Relaxed structures: InAu2Sb

Superlattices of InAu2Sb and InAu2Bi were built with (100) interfaces. Each has n planes of Sb and then n of Bi, and n was varied. Indices refer to the conventional cell of the ordered crystal (Amm2). Each stands free: its atoms and lattice relaxed, so the two kinds of layer share one in-plane lattice. The two pure crystals are given unstrained, in the same structure.

InAu2Sb (Amm2), unstable to distortion according to a learned potential, relaxed in PBEsol (VASP):
{"group": "Amm2", "cell": {"a": 4.045, "b": 3.943, "c": 10.668}, "sites": [["Au", "2a", 0, 0, 0.0022], ["Au", "2b", 0.5, 0, 0.1931], ["In", "2a", 0, 0, 0.7382], ["Sb", "2b", 0.5, 0, 0.4529]]}

InAu2Sb (Amm2), unstable to distortion according to a learned potential, relaxed in BEEF-vdW (VASP):
{"group": "Amm2", "cell": {"a": 4.205, "b": 4.074, "c": 10.961}, "sites": [["Au", "2a", 0, 0, 0.9993], ["Au", "2b", 0.5, 0, 0.1963], ["In", "2a", 0, 0, 0.7351], ["Sb", "2b", 0.5, 0, 0.4558]]}

In2Au4BiSb (Amm2), 1 + 1 superlattice, relaxed in PBEsol (VASP):
{"group": "Amm2", "cell": {"a": 8.337, "b": 3.924, "c": 10.649}, "sites": [["Au", "2a", 0, 0, 0.1963], ["Au", "2b", 0.5, 0, 0.1828], ["Au", "4c", 0.2392, 0, 0.0052], ["Bi", "2b", 0.5, 0, 0.453], ["In", "4c", 0.2515, 0, 0.7386], ["Sb", "2a", 0, 0, 0.4532]]}

In2Au4BiSb (Amm2), 1 + 1 superlattice, relaxed in BEEF-vdW (VASP):
{"group": "Amm2", "cell": {"a": 8.701, "b": 4.048, "c": 10.943}, "sites": [["Au", "2a", 0, 0, 0.1999], ["Au", "2b", 0.5, 0, 0.1846], ["Au", "4c", 0.2386, 0, 0.0024], ["Bi", "2b", 0.5, 0, 0.4553], ["In", "4c", 0.2516, 0, 0.7361], ["Sb", "2a", 0, 0, 0.4563]]}

In2Au4BiSb (Amm2), 2 + 2 superlattice, relaxed in r2SCAN (VASP):
{"group": "Amm2", "cell": {"a": 16.799, "b": 3.965, "c": 10.776}, "sites": [["Au", "2a", 0, 0, 0.0019], ["Au", "2b", 0.5, 0, 0.0023], ["Au", "4c", 0.1236, 0, 0.1987], ["Au", "4c", 0.2412, 0, 0.0022], ["Au", "4c", 0.3731, 0, 0.1861], ["Bi", "4c", 0.3713, 0, 0.4532], ["In", "2a", 0, 0, 0.7381], ["In", "2b", 0.5, 0, 0.7374], ["In", "4c", 0.2491, 0, 0.738], ["Sb", "4c", 0.1212, 0, 0.455]]}

In2Au4BiSb (Amm2), 2 + 2 superlattice, relaxed in PBEsol (VASP):
{"group": "Amm2", "cell": {"a": 16.825, "b": 3.886, "c": 10.639}, "sites": [["Au", "2a", 0, 0, 0.0062], ["Au", "2b", 0.5, 0, 0.0045], ["Au", "4c", 0.1231, 0, 0.1958], ["Au", "4c", 0.2419, 0, 0.0051], ["Au", "4c", 0.3728, 0, 0.1829], ["Bi", "4c", 0.3717, 0, 0.4516], ["In", "2a", 0, 0, 0.7406], ["In", "2b", 0.5, 0, 0.7365], ["In", "4c", 0.2486, 0, 0.7384], ["Sb", "4c", 0.1217, 0, 0.4553]]}

In2Au4BiSb (Amm2), 2 + 2 superlattice, relaxed in BEEF-vdW (VASP):
{"group": "Amm2", "cell": {"a": 17.459, "b": 4.008, "c": 11.008}, "sites": [["Au", "2a", 0, 0, 0.0016], ["Au", "2b", 0.5, 0, 0.0014], ["Au", "4c", 0.1236, 0, 0.1994], ["Au", "4c", 0.2409, 0, 0.0018], ["Au", "4c", 0.3734, 0, 0.1859], ["Bi", "4c", 0.3709, 0, 0.4545], ["In", "2a", 0, 0, 0.7367], ["In", "2b", 0.5, 0, 0.7358], ["In", "4c", 0.249, 0, 0.7365], ["Sb", "4c", 0.1209, 0, 0.4572]]}

InAu2Bi (Amm2), relaxed in PBEsol (VASP):
{"group": "Amm2", "cell": {"a": 4.183, "b": 3.966, "c": 10.75}, "sites": [["Au", "2a", 0, 0, 0.0071], ["Au", "2b", 0.5, 0, 0.1877], ["Bi", "2b", 0.5, 0, 0.4525], ["In", "2a", 0, 0, 0.7392]]}

InAu2Bi (Amm2), relaxed in BEEF-vdW (VASP):
{"group": "Amm2", "cell": {"a": 4.342, "b": 4.122, "c": 11.067}, "sites": [["Au", "2a", 0, 0, 0.004], ["Au", "2b", 0.5, 0, 0.1903], ["Bi", "2b", 0.5, 0, 0.4552], ["In", "2a", 0, 0, 0.7369]]}
